Relaxed structures: WGeSi

One point defect at a time was put into strained WGeSi: Ge-on-Si antisite; Ge vacancy; W vacancy. The perfect cell has 27 atoms. Its lattice was held, and the atoms relaxed.

WGeSi (I4mm), under -1% of biaxial strain in the (001) plane, relaxed in PBE (GPAW):
{"group": "I4mm", "cell": {"a": 3.254, "c": 8.12}, "sites": [["Ge", "2a", 0, 0, 0.6658], ["Si", "2a", 0, 0, 0.3382], ["W", "2a", 0, 0, 0.996]]}

A neutral Ge-on-Si antisite in WGeSi (I4mm), under -1% of biaxial strain in the (001) plane, 27-atom cell, relaxed in PBE (GPAW):
{"group": "I4mm", "cell": {"a": 9.763, "c": 8.12}, "sites": [["Ge", "2a", 0, 0, 0.3335], ["Ge", "2a", 0, 0, 0.6653], ["Ge", "8c", 0.1683, 0.1683, 0.8352], ["Ge", "8d", 0, 0.3337, 0.3337], ["Si", "8c", 0.1665, 0.1665, 0.1621], ["Si", "8d", 0, 0.3331, 0.6613], ["W", "2a", 0, 0, 0.0068], ["W", "8c", 0.1678, 0.1678, 0.5026], ["W", "8d", 0, 0.3334, 0.0037]]}

A neutral Ge vacancy in WGeSi (I4mm), under -1% of biaxial strain in the (001) plane, 27-atom cell, relaxed in PBE (GPAW):
{"group": "I4mm", "cell": {"a": 9.763, "c": 8.12}, "sites": [["Ge", "8c", 0.1658, 0.1658, 0.4983], ["Ge", "8d", 0, 0.3268, 0.0018], ["Si", "2a", 0, 0, 0.301], ["Si", "8c", 0.1579, 0.1579, 0.8349], ["Si", "8d", 0, 0.3342, 0.3308], ["W", "2a", 0, 0, 0.6613], ["W", "8c", 0.1719, 0.1719, 0.1736], ["W", "8d", 0, 0.3353, 0.6698]]}

A neutral W vacancy in WGeSi (I4mm), under -1% of biaxial strain in the (001) plane, 27-atom cell, relaxed in PBE (GPAW):
{"group": "I4mm", "cell": {"a": 9.763, "c": 8.12}, "sites": [["Ge", "2a", 0, 0, 0.3237], ["Ge", "8c", 0.1601, 0.1601, 0.8405], ["Ge", "8d", 0, 0.3326, 0.3337], ["Si", "2a", 0, 0, 0.6495], ["Si", "8c", 0.1691, 0.1691, 0.1607], ["Si", "8d", 0, 0.3322, 0.6637], ["W", "8c", 0.1658, 0.1658, 0.5032], ["W", "8d", 0, 0.3345, 0.0039]]}
